Relaxed structures: Zr4Co

Films of Zr4Co with (010) faces were cut to different thicknesses. Each has the bulk's composition, and bare surfaces. The in-plane lattice was held at the bulk's, and all atoms relaxed.

The (010) surface of Zr4Co (Ibam), 6.3 Å film, relaxed in r2SCAN:
10
Lattice="5.3143 0 0 0 5.9693 0 0 0 17.5048" pbc="T T F"
Zr 2.657 1.992 6.626
Zr 0 3.977 6.626
Zr 0 1.003 7.708
Zr 2.657 4.966 7.708
Co 1.329 2.985 8.752
Co 3.986 2.985 8.752
Zr 2.657 1.003 9.796
Zr 0 4.966 9.796
Zr 0 1.992 10.878
Zr 2.657 3.977 10.878

The (010) surface of Zr4Co (Ibam), 6.3 Å film, relaxed in PBEsol:
10
Lattice="5.2153 0 0 0 6.0147 0 0 0 17.5048" pbc="T T F"
Zr 2.608 2.038 6.701
Zr 0 3.977 6.701
Zr 0 0.965 7.714
Zr 2.608 5.05 7.714
Co 1.304 3.007 8.752
Co 3.911 3.007 8.752
Zr 2.608 0.965 9.79
Zr 0 5.05 9.79
Zr 0 2.038 10.803
Zr 2.608 3.977 10.803

The (010) surface of Zr4Co (Ibam), 18.9 Å film, relaxed in r2SCAN:
30
Lattice="5.3143 0 0 0 5.9693 0 0 0 30.1196" pbc="T T F"
Zr 2.657 1.971 6.405
Zr 0 3.998 6.405
Zr 0 0.987 7.603
Zr 2.657 4.983 7.603
Co 1.329 2.985 8.379
Co 3.986 2.985 8.379
Zr 2.657 1.031 9.585
Zr 0 4.939 9.585
Zr 0 2.088 10.893
Zr 2.657 3.881 10.893
Zr 2.657 0.888 12.682
Zr 0 5.081 12.682
Zr 0 1.951 14.048
Zr 2.657 4.018 14.048
Co 1.329 0 15.06
Co 3.986 0 15.06
Zr 2.657 1.951 16.072
Zr 0 4.018 16.072
Zr 0 0.888 17.437
Zr 2.657 5.081 17.437
Zr 2.657 2.088 19.227
Zr 0 3.881 19.227
Zr 0 1.031 20.534
Zr 2.657 4.939 20.534
Co 1.329 2.985 21.741
Co 3.986 2.985 21.741
Zr 2.657 0.987 22.516
Zr 0 4.983 22.516
Zr 0 1.971 23.715
Zr 2.657 3.998 23.715

The (010) surface of Zr4Co (Ibam), 18.9 Å film, relaxed in PBEsol:
30
Lattice="5.2153 0 0 0 6.0147 0 0 0 30.1196" pbc="T T F"
Zr 2.608 2.02 6.675
Zr 0 3.994 6.675
Zr 0 0.976 7.775
Zr 2.608 5.038 7.775
Co 1.304 3.007 8.652
Co 3.911 3.007 8.652
Zr 2.608 0.966 9.764
Zr 0 5.049 9.764
Zr 0 2.137 10.979
Zr 2.608 3.878 10.979
Zr 2.608 0.891 12.78
Zr 0 5.124 12.78
Zr 0 2.006 14.072
Zr 2.608 4.009 14.072
Co 1.304 0 15.06
Co 3.911 0 15.06
Zr 2.608 2.006 16.047
Zr 0 4.009 16.047
Zr 0 0.891 17.34
Zr 2.608 5.124 17.34
Zr 2.608 2.137 19.141
Zr 0 3.878 19.141
Zr 0 0.966 20.355
Zr 2.608 5.049 20.355
Co 1.304 3.007 21.468
Co 3.911 3.007 21.468
Zr 2.608 0.976 22.344
Zr 0 5.038 22.344
Zr 0 2.02 23.445
Zr 2.608 3.994 23.445
